Relaxed structures: BeCd4Te5

Films of BeCd4Te5 with (100) faces were cut to different thicknesses. Each has the bulk's composition, and bare surfaces. Indices refer to the conventional cell of the ordered crystal (Imm2). The in-plane lattice was held at the bulk's, and all atoms relaxed.

BeCd4Te5 (Imm2), relaxed in HSE06:
{"group": "Imm2", "cell": {"a": 4.482, "b": 22.574, "c": 6.396}, "sites": [["Be", "2b", 0, 0.5, 0.9893], ["Cd", "4d", 0, 0.0918, 0.9959], ["Cd", "4d", 0, 0.3056, 0.0031], ["Te", "2a", 0, 0, 0.6922], ["Te", "4d", 0, 0.1993, 0.768], ["Te", "4d", 0, 0.412, 0.7673]]}

The (100) surface of BeCd4Te5 (Imm2), 4.4 Å film, relaxed in HSE06:
20
Lattice="6.3962 0 0 0 22.5741 0 0 0 15.2197" pbc="T T F"
Te 4.473 6.662 6.098
Te 4.473 15.912 6.098
Te 4.92 11.287 6.23
Te 4.456 1.976 6.497
Te 4.456 20.598 6.497
Cd 3.483 9.069 7.101
Cd 3.483 13.505 7.101
Cd 3.379 4.414 7.35
Cd 3.379 18.16 7.35
Be 3.477 0 7.429
Be 0.279 11.287 7.791
Cd 0.181 6.873 7.87
Cd 0.181 15.701 7.87
Cd 0.284 2.218 8.118
Cd 0.284 20.356 8.118
Te 1.258 9.311 8.723
Te 1.258 13.263 8.723
Te 1.722 0 8.989
Te 1.275 4.625 9.121
Te 1.275 17.949 9.121

The (100) surface of BeCd4Te5 (Imm2), 4.4 Å film, relaxed in PBEsol:
20
Lattice="6.3267 0 0 0 22.3364 0 0 0 15.2197" pbc="T T F"
Te 4.422 6.582 6.087
Te 4.422 15.755 6.087
Te 4.854 11.168 6.21
Te 4.411 1.96 6.495
Te 4.411 20.376 6.495
Cd 3.45 8.963 7.107
Cd 3.45 13.373 7.107
Be 3.44 0 7.45
Cd 3.341 4.369 7.368
Cd 3.341 17.968 7.368
Be 0.277 11.168 7.77
Cd 0.177 6.8 7.852
Cd 0.177 15.537 7.852
Cd 0.287 2.205 8.113
Cd 0.287 20.131 8.113
Te 1.248 9.208 8.724
Te 1.248 13.129 8.724
Te 1.69 0 9.009
Te 1.258 4.587 9.133
Te 1.258 17.75 9.133

The (100) surface of BeCd4Te5 (Imm2), 4.4 Å film, relaxed in r2SCAN:
20
Lattice="6.396 0 0 0 22.5877 0 0 0 15.2197" pbc="T T F"
Te 4.464 6.66 6.091
Te 4.464 15.927 6.091
Te 4.914 11.294 6.227
Te 4.455 1.985 6.496
Te 4.455 20.603 6.496
Cd 3.49 9.068 7.111
Cd 3.49 13.519 7.111
Be 3.48 0 7.432
Cd 3.381 4.418 7.369
Cd 3.381 18.17 7.369
Be 0.282 11.294 7.788
Cd 0.183 6.876 7.851
Cd 0.183 15.712 7.851
Cd 0.292 2.226 8.109
Cd 0.292 20.362 8.109
Te 1.257 9.309 8.724
Te 1.257 13.279 8.724
Te 1.716 0 8.992
Te 1.266 4.634 9.129
Te 1.266 17.954 9.129

The (100) surface of BeCd4Te5 (Imm2), 6.7 Å film, relaxed in HSE06:
30
Lattice="6.3962 0 0 0 22.5741 0 0 0 17.4393" pbc="T T F"
Te 4.726 6.712 6.206
Te 4.726 15.862 6.206
Te 4.674 1.935 6.31
Te 4.674 20.64 6.31
Te 5.057 11.287 6.559
Cd 3.429 4.351 6.882
Cd 3.441 9.056 6.943
Cd 3.441 13.519 6.943
Cd 3.429 18.223 6.882
Be 3.532 0 7.072
Te 1.787 0 8.72
Cd 6.187 2.099 8.72
Te 1.324 4.498 8.72
Cd 6.049 6.835 8.72
Te 1.268 9.227 8.72
Be 6.226 11.287 8.72
Te 1.268 13.348 8.72
Cd 6.049 15.74 8.72
Te 1.324 18.076 8.72
Cd 6.187 20.475 8.72
Be 3.532 0 10.368
Cd 3.441 9.056 10.496
Cd 3.441 13.519 10.496
Cd 3.429 4.351 10.558
Cd 3.429 18.223 10.558
Te 5.057 11.287 10.88
Te 4.674 1.935 11.129
Te 4.674 20.64 11.129
Te 4.726 6.712 11.233
Te 4.726 15.862 11.233

The (100) surface of BeCd4Te5 (Imm2), 6.7 Å film, relaxed in PBEsol:
30
Lattice="6.3267 0 0 0 22.3364 0 0 0 17.4393" pbc="T T F"
Te 4.687 6.637 6.213
Te 4.687 15.699 6.213
Te 4.633 1.918 6.314
Te 4.633 20.418 6.314
Te 5.014 11.168 6.562
Cd 3.405 4.306 6.94
Cd 3.405 18.03 6.94
Cd 3.424 8.953 7
Cd 3.424 13.383 7
Be 3.492 0 7.1
Te 1.734 0 8.72
Cd 6.092 2.078 8.72
Te 1.284 4.457 8.72
Cd 5.95 6.768 8.72
Te 1.24 9.121 8.72
Be 6.154 11.168 8.72
Te 1.24 13.215 8.72
Cd 5.95 15.568 8.72
Te 1.284 17.879 8.72
Cd 6.092 20.258 8.72
Be 3.492 0 10.339
Cd 3.424 8.953 10.44
Cd 3.424 13.383 10.44
Cd 3.405 4.306 10.499
Cd 3.405 18.03 10.499
Te 5.014 11.168 10.878
Te 4.633 1.918 11.125
Te 4.633 20.418 11.125
Te 4.687 6.637 11.227
Te 4.687 15.699 11.227

The (100) surface of BeCd4Te5 (Imm2), 6.7 Å film, relaxed in r2SCAN:
30
Lattice="6.396 0 0 0 22.5877 0 0 0 17.4393" pbc="T T F"
Te 4.725 6.713 6.2
Te 4.725 15.874 6.2
Te 4.678 1.942 6.304
Te 4.678 20.645 6.304
Te 5.052 11.294 6.55
Cd 3.44 4.354 6.911
Cd 3.44 18.234 6.911
Cd 3.452 9.055 6.967
Cd 3.452 13.532 6.967
Be 3.536 0 7.067
Te 1.783 0 8.72
Cd 6.181 2.101 8.72
Te 1.311 4.506 8.72
Cd 6.026 6.84 8.72
Te 1.262 9.222 8.72
Be 6.221 11.294 8.72
Te 1.262 13.366 8.72
Cd 6.026 15.747 8.72
Te 1.311 18.081 8.72
Cd 6.181 20.487 8.72
Be 3.536 0 10.372
Cd 3.44 4.354 10.528
Cd 3.452 9.055 10.472
Cd 3.452 13.532 10.472
Cd 3.44 18.234 10.528
Te 5.052 11.294 10.889
Te 4.678 1.942 11.135
Te 4.678 20.645 11.135
Te 4.725 6.713 11.24
Te 4.725 15.874 11.24

The (100) surface of BeCd4Te5 (Imm2), 8.9 Å film, relaxed in HSE06:
40
Lattice="6.3962 0 0 0 22.5741 0 0 0 19.659" pbc="T T F"
Te 4.706 6.696 6.08
Te 4.706 15.878 6.08
Te 4.619 1.917 6.342
Te 4.619 20.657 6.342
Te 5.124 11.287 6.512
Cd 3.487 4.372 7.006
Cd 3.546 9.053 6.985
Cd 3.546 13.521 6.985
Cd 3.487 18.202 7.006
Be 3.525 0 7.233
Cd 6.199 6.858 8.451
Cd 6.199 15.716 8.451
Cd 6.268 2.11 8.614
Be 6.35 11.287 8.601
Cd 6.268 20.464 8.614
Te 1.363 9.247 8.704
Te 1.363 13.327 8.704
Te 1.38 4.512 8.816
Te 1.38 18.062 8.816
Te 1.816 0 8.918
Te 5.014 11.287 10.741
Te 4.578 6.775 10.843
Te 4.578 15.799 10.843
Te 4.561 2.04 10.955
Cd 3.07 9.177 11.045
Cd 3.07 13.397 11.045
Te 4.561 20.535 10.955
Be 3.152 0 11.058
Cd 3 4.429 11.208
Cd 3 18.145 11.208
Be 0.327 11.287 12.426
Cd 0.347 2.234 12.674
Cd 0.289 6.915 12.653
Cd 0.289 15.659 12.653
Cd 0.347 20.34 12.674
Te 1.926 0 13.147
Te 1.421 9.37 13.318
Te 1.421 13.204 13.318
Te 1.508 4.591 13.579
Te 1.508 17.983 13.579

The (100) surface of BeCd4Te5 (Imm2), 8.9 Å film, relaxed in PBEsol:
40
Lattice="6.3267 0 0 0 22.3364 0 0 0 19.659" pbc="T T F"
Te 4.661 6.625 6.098
Te 4.661 15.712 6.098
Te 4.585 1.903 6.346
Te 4.585 20.433 6.346
Te 5.073 11.168 6.528
Cd 3.47 4.328 7.069
Cd 3.524 8.948 7.055
Cd 3.524 13.388 7.055
Cd 3.47 18.009 7.069
Be 3.498 0 7.258
Cd 6.111 6.791 8.465
Cd 6.111 15.545 8.465
Cd 6.189 2.091 8.621
Be 6.268 11.168 8.619
Cd 6.189 20.246 8.621
Te 1.339 9.144 8.73
Te 1.339 13.192 8.73
Te 1.353 4.471 8.831
Te 1.353 17.865 8.831
Te 1.78 0 8.922
Te 4.943 11.168 10.737
Te 4.516 6.697 10.828
Te 4.516 15.639 10.828
Te 4.502 2.024 10.929
Te 4.502 20.312 10.929
Be 3.105 0 11.04
Cd 3.026 9.078 11.038
Cd 3.026 13.259 11.038
Cd 2.948 4.377 11.194
Cd 2.948 17.959 11.194
Be 0.335 11.168 12.401
Cd 0.361 2.22 12.604
Cd 0.307 6.841 12.59
Cd 0.307 15.496 12.59
Cd 0.361 20.117 12.604
Te 1.909 0 13.131
Te 1.422 9.265 13.313
Te 1.422 13.072 13.313
Te 1.498 4.544 13.561
Te 1.498 17.793 13.561

The (100) surface of BeCd4Te5 (Imm2), 8.9 Å film, relaxed in r2SCAN:
40
Lattice="6.396 0 0 0 22.5877 0 0 0 19.659" pbc="T T F"
Te 4.707 6.697 6.074
Te 4.707 15.89 6.074
Te 4.621 1.928 6.33
Te 4.621 20.66 6.33
Te 5.119 11.294 6.506
Cd 3.503 4.378 7.039
Cd 3.562 9.05 7.013
Cd 3.562 13.538 7.013
Cd 3.503 18.21 7.039
Be 3.528 0 7.221
Cd 6.187 6.865 8.451
Cd 6.187 15.722 8.451
Cd 6.263 2.111 8.608
Be 6.347 11.294 8.6
Cd 6.263 20.476 8.608
Te 1.363 9.245 8.71
Te 1.363 13.342 8.71
Te 1.369 4.518 8.819
Te 1.369 18.07 8.819
Te 1.807 0 8.906
Te 4.567 6.776 10.84
Te 5.005 11.294 10.753
Te 4.567 15.812 10.84
Te 4.561 2.049 10.949
Te 4.561 20.539 10.949
Be 3.149 0 11.059
Cd 3.065 9.183 11.051
Cd 3.065 13.405 11.051
Cd 2.989 4.428 11.208
Cd 2.989 18.159 11.208
Be 0.33 11.294 12.438
Cd 0.364 2.244 12.646
Cd 0.305 6.916 12.62
Cd 0.305 15.672 12.62
Cd 0.364 20.344 12.646
Te 1.921 0 13.153
Te 1.423 9.366 13.329
Te 1.423 13.221 13.329
Te 1.509 4.597 13.585
Te 1.509 17.991 13.585
